Relaxed structures: NbSe2

The amount of P in a sheet of strained NbSe2 was varied, by putting it in place of one Se atom in cells of 36, 21 and 12 atoms. In each cell the atoms relaxed at a fixed lattice.

A sheet of NbSe2, under +0.5% of biaxial strain in its plane, relaxed in PBEsol (Quantum ESPRESSO):
3
Lattice="3.4344 0 0 -1.7172 2.9743 0 0 0 16.3585" pbc="T T F"
Se 0 1.983 6.513
Nb 0 0 8.179
Se 0 1.983 9.846

A sheet of NbSe2, under +0.5% of biaxial strain in its plane, relaxed in LDA (GPAW):
3
Lattice="3.4344 0 0 -1.7172 2.9743 0 0 0 16.3585" pbc="T T F"
Se 0 1.983 6.533
Nb 0 0 8.179
Se 0 1.983 9.825

A sheet of NbSe2, under +0.5% of biaxial strain in its plane, relaxed in r2SCAN (VASP):
3
Lattice="3.4344 0 0 -1.7172 2.9743 0 0 0 16.3585" pbc="T T F"
Se 0 1.983 6.495
Nb 0 0 8.179
Se 0 1.983 9.864

P substituting for Se in a sheet of NbSe2, under +0.5% of biaxial strain in its plane, 4.17% P, relaxed in PBEsol (Quantum ESPRESSO):
36
Lattice="0 11.8971 0 -10.3032 -5.9486 0 0 0 16.3585" pbc="T T F"
Se -8.571 -0.97 6.477
Se -5.108 -0.966 6.469
Se -6.869 1.983 6.517
Se -3.461 1.985 6.477
Se -8.575 4.933 6.477
Se -5.195 4.982 6.469
Se -1.732 4.979 6.477
Se -6.843 7.933 6.477
Se -3.434 7.931 6.517
Se 0 7.881 6.469
Se -1.728 10.882 6.477
P 0 1.983 7.256
Nb -5.155 -2.915 8.15
Nb -6.819 -0.032 8.15
Nb -8.639 2.947 8.15
Nb -5.148 3.033 8.15
Nb -3.484 5.916 8.15
Nb -1.664 8.896 8.15
Nb -8.344 -2.835 8.2
Nb -3.405 0.017 8.165
Nb -1.959 3.114 8.2
Nb 0 5.915 8.165
Nb -6.898 5.966 8.165
Nb 0 11.618 8.2
Se 0 1.983 9.586
Se -5.128 -0.978 9.841
Se -6.869 1.983 9.785
Se -5.175 4.971 9.841
Se -3.434 7.931 9.785
Se 0 7.904 9.841
Se -8.558 -0.922 9.869
Se -3.508 1.972 9.869
Se -8.54 4.899 9.869
Se -1.745 5.027 9.869
Se -6.795 7.921 9.869
Se -1.764 10.847 9.869

P substituting for Se in a sheet of NbSe2, under +0.5% of biaxial strain in its plane, 4.17% P, relaxed in LDA (SIESTA):
36
Lattice="0 11.8971 0 -10.3032 -5.9486 0 0 0 16.3585" pbc="T T F"
Se -8.577 -0.974 6.468
Se -5.113 -0.969 6.459
Se -6.869 1.983 6.51
Se -3.454 1.982 6.468
Se -8.575 4.941 6.468
Se -5.191 4.98 6.459
Se -1.726 4.975 6.468
Se -6.849 7.93 6.468
Se -3.434 7.931 6.51
Se 0 7.886 6.459
Se -1.728 10.889 6.468
P 0 1.983 7.248
Nb -5.161 -2.918 8.148
Nb -6.825 -0.036 8.148
Nb -8.639 2.954 8.148
Nb -5.142 3.03 8.148
Nb -3.478 5.912 8.148
Nb -1.664 8.903 8.148
Nb -8.35 -2.838 8.2
Nb -3.41 0.014 8.166
Nb -1.953 3.111 8.2
Nb 0 5.921 8.166
Nb -6.893 5.962 8.166
Nb 0 11.625 8.2
Se 0 1.983 9.619
Se -5.134 -0.981 9.849
Se -6.869 1.983 9.79
Se -5.17 4.968 9.849
Se -3.434 7.931 9.79
Se 0 7.911 9.849
Se -8.564 -0.926 9.878
Se -3.502 1.969 9.878
Se -8.541 4.905 9.878
Se -1.739 5.022 9.878
Se -6.801 7.918 9.878
Se -1.763 10.854 9.878

P substituting for Se in a sheet of NbSe2, under +0.5% of biaxial strain in its plane, 7.14% P, relaxed in PBEsol (Quantum ESPRESSO):
21
Lattice="-1.7172 8.9229 0 -6.8688 -5.9486 0 0 0 16.3585" pbc="T T F"
Se -5.139 -0.948 6.446
Se -6.838 1.95 6.446
Se -3.478 1.972 6.446
Se -1.722 -0.992 6.471
Se -5.148 4.953 6.471
Se -1.715 4.962 6.471
P -6.869 -3.966 7.219
Nb -3.434 5.949 8.135
Nb -4.939 -2.792 8.167
Nb -6.892 -0.029 8.155
Nb -3.398 -0.006 8.155
Nb -5.165 3.009 8.155
Nb -1.981 3.067 8.167
Nb -1.666 8.648 8.167
Se -6.869 -3.966 9.55
Se -1.744 -1.02 9.841
Se -5.114 4.948 9.841
Se -1.728 4.995 9.841
Se -5.141 -0.929 9.874
Se -6.82 1.942 9.874
Se -3.494 1.961 9.874

P substituting for Se in a sheet of NbSe2, under +0.5% of biaxial strain in its plane, 7.14% P, relaxed in LDA (SIESTA):
21
Lattice="-1.7172 8.9229 0 -6.8688 -5.9486 0 0 0 16.3585" pbc="T T F"
Se -5.147 -0.954 6.441
Se -6.839 1.96 6.441
Se -3.469 1.968 6.441
Se -1.721 -0.991 6.458
Se -5.15 4.953 6.458
Se -1.715 4.961 6.458
P -6.869 -3.966 7.212
Nb -3.434 5.949 8.134
Nb -4.941 -2.803 8.166
Nb -6.895 -0.022 8.153
Nb -3.402 -0.011 8.153
Nb -5.158 3.008 8.153
Nb -1.971 3.071 8.166
Nb -1.674 8.655 8.166
Se -6.869 -3.966 9.582
Se -1.745 -1.019 9.852
Se -5.148 -0.934 9.876
Se -6.821 1.951 9.876
Se -3.486 1.957 9.876
Se -5.114 4.947 9.852
Se -1.727 4.995 9.852

P substituting for Se in a sheet of NbSe2, under +0.5% of biaxial strain in its plane, 12.5% P, relaxed in PBEsol (Quantum ESPRESSO):
12
Lattice="6.8688 0 0 -3.4344 5.9486 0 0 0 16.3585" pbc="T T F"
Se 3.434 1.961 6.429
Se -1.699 4.968 6.429
Se 1.699 4.968 6.429
P 0 1.983 7.13
Nb 3.434 0 8.141
Nb 1.895 3.077 8.145
Nb 4.973 3.077 8.145
Nb 3.434 5.743 8.145
Se 0 1.983 9.57
Se 3.434 1.962 9.863
Se -1.699 4.968 9.863
Se 1.699 4.968 9.863

P substituting for Se in a sheet of NbSe2, under +0.5% of biaxial strain in its plane, 12.5% P, relaxed in LDA (GPAW):
12
Lattice="6.8688 0 0 -3.4344 5.9486 0 0 0 16.3585" pbc="T T F"
Se 3.434 1.961 6.45
Se -1.698 4.968 6.45
Se 1.698 4.968 6.45
P 0 1.983 7.14
Nb 3.434 0 8.14
Nb 1.893 3.076 8.144
Nb 4.975 3.076 8.144
Nb 3.434 5.745 8.144
Se 0 1.983 9.561
Se 3.434 1.96 9.843
Se -1.698 4.968 9.843
Se 1.698 4.968 9.843

P substituting for Se in a sheet of NbSe2, under +0.5% of biaxial strain in its plane, 12.5% P, relaxed in r2SCAN (VASP):
12
Lattice="6.8688 0 0 -3.4344 5.9486 0 0 0 16.3585" pbc="T T F"
Se 3.434 1.961 6.406
Se -1.698 4.968 6.406
Se 1.698 4.968 6.406
P 0 1.983 7.121
Nb 3.434 0 8.136
Nb 1.891 3.075 8.143
Nb 4.977 3.075 8.143
Nb 3.434 5.747 8.143
Se 0 1.983 9.613
Se 3.434 1.96 9.878
Se -1.697 4.969 9.878
Se 1.697 4.969 9.878
